Relaxed structures: Pd3Tl

The amount of Pb in Pd3Tl was varied, by putting it in place of one Tl atom in cells of 32 and 16 atoms. In each cell the atoms and the lattice relaxed.

Pd3Tl (I4/mmm), relaxed in PBEsol (VASP):
{"group": "I4/mmm", "cell": {"a": 4.101, "c": 15.33}, "sites": [["Pd", "4c", 0, 0.5, 0], ["Pd", "4d", 0, 0.5, 0.25], ["Pd", "4e", 0, 0, 0.3743], ["Tl", "4e", 0, 0, 0.1253]]}

Pd3Tl (I4/mmm), relaxed in rSCAN (VASP):
{"group": "I4/mmm", "cell": {"a": 4.141, "c": 15.442}, "sites": [["Pd", "4c", 0, 0.5, 0], ["Pd", "4d", 0, 0.5, 0.25], ["Pd", "4e", 0, 0, 0.3743], ["Tl", "4e", 0, 0, 0.1254]]}

Pd3Tl (I4/mmm), relaxed in PBE (CP2K):
{"group": "I4/mmm", "cell": {"a": 4.196, "c": 15.673}, "sites": [["Pd", "4c", 0, 0.5, 0], ["Pd", "4d", 0, 0.5, 0.25], ["Pd", "4e", 0, 0, 0.3746], ["Tl", "4e", 0, 0, 0.1256]]}

Pb substituting for Tl in Pd3Tl (I4/mmm), 12.5% Pb, relaxed in PBEsol (VASP):
32
Lattice="-2.0505 -2.0505 -7.6758 -0.0004 8.2054 -0.0008 8.2054 -0.0004 -0.0008" pbc="T T T"
Pd 2.053 -0.002 -7.673
Pd -0.002 2.053 -7.673
Pd 4.105 2.052 -7.673
Pd 2.052 4.105 -7.673
Tl 2.052 2.052 -5.757
Tl 6.154 2.052 -5.752
Tl 2.052 6.154 -5.752
Pd -0.002 -0.002 -5.747
Pd 4.106 -0.002 -5.746
Pd -0.002 4.106 -5.746
Pd 4.105 4.105 -5.744
Tl 6.154 6.154 -5.748
Pd 2.055 0.002 -3.84
Pd 6.151 0.001 -3.837
Pd 0.002 2.055 -3.84
Pd 4.101 2.053 -3.841
Pd 2.053 4.101 -3.841
Pd 6.153 4.102 -3.839
Pd 0.001 6.151 -3.837
Pd 4.102 6.153 -3.839
Pb 0.001 0.001 -1.921
Tl 4.102 0 -1.922
Pd 2.059 2.059 -1.934
Pd 6.146 2.059 -1.936
Tl 0 4.102 -1.922
Tl 4.102 4.102 -1.919
Pd 2.059 6.146 -1.936
Pd 6.146 6.146 -1.936
Pd 2.05 -0.001 -0.003
Pd 6.156 -0.001 -0.004
Pd -0.001 2.05 -0.003
Pd -0.001 6.156 -0.004

Pb substituting for Tl in Pd3Tl (I4/mmm), 25% Pb, relaxed in PBEsol (VASP):
16
Lattice="4.1 4.1 0 4.0969 -4.0969 0 -2.05 -2.05 -7.709" pbc="T T T"
Pd 2.047 -4.097 -7.708
Pd -0.001 -2.05 -7.708
Pd 4.097 -2.047 -7.708
Pd 2.05 0.001 -7.708
Tl 2.048 -2.048 -5.775
Pd 0 0 -5.772
Pd 4.098 0.002 -5.772
Tl 2.05 2.05 -5.773
Pd 4.098 -2.045 -3.856
Pd 2.052 0.001 -3.856
Pd 6.145 0.002 -3.856
Pd 4.099 2.048 -3.856
Pd 2.048 -2.048 -1.946
Pb 0 0 -1.925
Tl 4.098 0.002 -1.929
Pd 2.05 2.05 -1.943

Pb substituting for Tl in Pd3Tl (I4/mmm), 25% Pb, relaxed in rSCAN (VASP):
16
Lattice="4.1363 4.1363 0 4.1326 -4.1326 0 -2.0682 -2.0682 -7.766" pbc="T T T"
Tl 2.066 -2.066 -5.819
Pd 0 0 -5.817
Pd 4.134 0.002 -5.811
Tl 2.068 2.068 -5.812
Pd 2.067 -4.133 -3.88
Pd 0 -2.065 -3.88
Pd 4.133 -2.067 -3.88
Pd 2.065 0 -3.88
Pd 2.066 -2.066 -1.961
Pd 2.068 2.068 -1.958
Pb 0 0 -1.939
Tl 4.134 0.002 -1.946
Pd 4.132 -2.069 -0.003
Pd 2.063 -0.001 -0.003
Pd 6.206 0.004 -0.003
Pd 4.137 2.073 -0.003

Pb substituting for Tl in Pd3Tl (I4/mmm), 25% Pb, relaxed in PBE (CP2K):
16
Lattice="4.1912 4.1912 0 4.1894 -4.1894 0 -2.0956 -2.0956 -7.8902" pbc="T T T"
Pd 2.094 -4.188 -7.887
Pd 0.001 -2.096 -7.887
Pd 4.188 -2.094 -7.887
Pd 2.096 -0.001 -7.887
Tl 2.095 -2.095 -5.906
Pd 0 0 -5.909
Pd 4.19 0.001 -5.912
Tl 2.096 2.096 -5.906
Pd 4.19 -2.09 -3.948
Pd 2.1 0.001 -3.948
Pd 6.281 0.001 -3.948
Pd 4.191 2.091 -3.948
Pd 2.095 -2.095 -1.989
Pb 0 0 -1.973
Tl 4.19 0.001 -1.977
Pd 2.096 2.096 -1.987
